Relaxed structures: Cs2LaBiTe4

In Cs2LaBiTe4, every Cs atom was replaced by Na, K or Rb. Each began in the structure of Cs2LaBiTe4, and the atoms and the lattice relaxed within its symmetry.

Cs2LaBiTe4 (P2/m), relaxed in WC (GPAW):
{"group": "P2/m", "cell": {"a": 8.042, "b": 4.632, "c": 9.167, "beta": 106.97}, "sites": [["Bi", "1g", 0.5, 0, 0.5], ["Cs", "1a", 0, 0, 0], ["Cs", "1e", 0.5, 0.5, 0], ["La", "1f", 0, 0.5, 0.5], ["Te", "2m", 0.2374, 0, 0.6976], ["Te", "2n", 0.2732, 0.5, 0.3045]]}

Cs2LaBiTe4 (P2/m), relaxed in r2SCAN+D4 (our DFT code):
{"group": "P2/m", "cell": {"a": 8.121, "b": 4.682, "c": 9.295, "beta": 106.92}, "sites": [["Bi", "1g", 0.5, 0, 0.5], ["Cs", "1a", 0, 0, 0], ["Cs", "1e", 0.5, 0.5, 0], ["La", "1f", 0, 0.5, 0.5], ["Te", "2m", 0.2377, 0, 0.6971], ["Te", "2n", 0.2739, 0.5, 0.3053]]}

K2LaBiTe4 (P2/m), relaxed in PBEsol (our DFT code):
{"group": "P2/m", "cell": {"a": 7.947, "b": 4.584, "c": 8.531, "beta": 108.12}, "sites": [["Bi", "1g", 0.5, 0, 0.5], ["K", "1a", 0, 0, 0], ["K", "1e", 0.5, 0.5, 0], ["La", "1f", 0, 0.5, 0.5], ["Te", "2m", 0.2442, 0, 0.717], ["Te", "2n", 0.2671, 0.5, 0.2853]]}

K2LaBiTe4 (P2/m), relaxed in WC (GPAW):
{"group": "P2/m", "cell": {"a": 7.946, "b": 4.582, "c": 8.54, "beta": 108.09}, "sites": [["Bi", "1g", 0.5, 0, 0.5], ["K", "1a", 0, 0, 0], ["K", "1e", 0.5, 0.5, 0], ["La", "1f", 0, 0.5, 0.5], ["Te", "2m", 0.2443, 0, 0.7169], ["Te", "2n", 0.2673, 0.5, 0.2856]]}

Rb2LaBiTe4 (P2/m), relaxed in PBEsol (our DFT code):
{"group": "P2/m", "cell": {"a": 7.999, "b": 4.612, "c": 8.816, "beta": 107.61}, "sites": [["Bi", "1g", 0.5, 0, 0.5], ["La", "1f", 0, 0.5, 0.5], ["Rb", "1a", 0, 0, 0], ["Rb", "1e", 0.5, 0.5, 0], ["Te", "2m", 0.2408, 0, 0.7075], ["Te", "2n", 0.27, 0.5, 0.2948]]}

Rb2LaBiTe4 (P2/m), relaxed in WC (GPAW):
{"group": "P2/m", "cell": {"a": 7.999, "b": 4.61, "c": 8.828, "beta": 107.57}, "sites": [["Bi", "1g", 0.5, 0, 0.5], ["La", "1f", 0, 0.5, 0.5], ["Rb", "1a", 0, 0, 0], ["Rb", "1e", 0.5, 0.5, 0], ["Te", "2m", 0.2409, 0, 0.7073], ["Te", "2n", 0.2703, 0.5, 0.2951]]}

Rb2LaBiTe4 (P2/m), relaxed in r2SCAN+D4 (our DFT code):
{"group": "P2/m", "cell": {"a": 8.078, "b": 4.659, "c": 8.894, "beta": 107.63}, "sites": [["Bi", "1g", 0.5, 0, 0.5], ["La", "1f", 0, 0.5, 0.5], ["Rb", "1a", 0, 0, 0], ["Rb", "1e", 0.5, 0.5, 0], ["Te", "2m", 0.2416, 0, 0.7083], ["Te", "2n", 0.2704, 0.5, 0.2944]]}

Rb2LaBiTe4 (P2/m), held on the lattice of Cs2LaBiTe4, relaxed in r2SCAN (our DFT code):
{"group": "P2/m", "cell": {"a": 8.158, "b": 4.704, "c": 9.326, "beta": 106.94}, "sites": [["Bi", "1g", 0.5, 0, 0.5], ["La", "1f", 0, 0.5, 0.5], ["Rb", "1a", 0, 0, 0], ["Rb", "1e", 0.5, 0.5, 0], ["Te", "2m", 0.2391, 0, 0.7012], ["Te", "2n", 0.273, 0.5, 0.3017]]}

Rb2LaBiTe4 (P2/m), held on the lattice of Cs2LaBiTe4, relaxed in PBEsol (our DFT code):
{"group": "P2/m", "cell": {"a": 8.042, "b": 4.633, "c": 9.159, "beta": 106.99}, "sites": [["Bi", "1g", 0.5, 0, 0.5], ["La", "1f", 0, 0.5, 0.5], ["Rb", "1a", 0, 0, 0], ["Rb", "1e", 0.5, 0.5, 0], ["Te", "2m", 0.239, 0, 0.7022], ["Te", "2n", 0.272, 0.5, 0.3003]]}

Rb2LaBiTe4 (P2/m), held on the lattice of Cs2LaBiTe4, relaxed in WC (GPAW):
{"group": "P2/m", "cell": {"a": 8.041, "b": 4.632, "c": 9.167, "beta": 106.97}, "sites": [["Bi", "1g", 0.5, 0, 0.5], ["La", "1f", 0, 0.5, 0.5], ["Rb", "1a", 0, 0, 0], ["Rb", "1e", 0.5, 0.5, 0], ["Te", "2m", 0.2391, 0, 0.702], ["Te", "2n", 0.2722, 0.5, 0.3006]]}
